Relaxed structures: TiAg

The Ti and Ag atoms of TiAg were arranged in different patterns on the sites that they share. All patterns used one cell of 8 atoms, and the atoms and the lattice relaxed.

TiAg (R-3m), relaxed in r2SCAN:
{"group": "R-3m", "cell": {"a": 2.84, "c": 14.608}, "sites": [["Ag", "3b", 0, 0, 0.5], ["Ti", "3a", 0, 0, 0]]}

TiAg (Imma), spin-polarized, relaxed in r2SCAN:
{"group": "Imma", "cell": {"a": 5.875, "b": 8.066, "c": 5.83}, "sites": [["Ag", "4b", 0, 0, 0.5], ["Ag", "4c", 0.25, 0.25, 0.25], ["Ti", "4a", 0, 0, 0], ["Ti", "4d", 0.25, 0.25, 0.75]]}

TiAg (Imma), spin-polarized, relaxed in PBEsol:
{"group": "Imma", "cell": {"a": 5.687, "b": 8.113, "c": 5.738}, "sites": [["Ag", "4a", 0, 0, 0], ["Ag", "4c", 0.25, 0.25, 0.25], ["Ti", "4b", 0, 0, 0.5], ["Ti", "4d", 0.25, 0.25, 0.75]]}

TiAg (Fd-3m), spin-polarized, relaxed in r2SCAN:
{"group": "Fd-3m", "origin": 2, "cell": {"a": 8.285}, "sites": [["Ag", "16d", 0, 0, 0.5], ["Ti", "16c", 0, 0, 0]]}
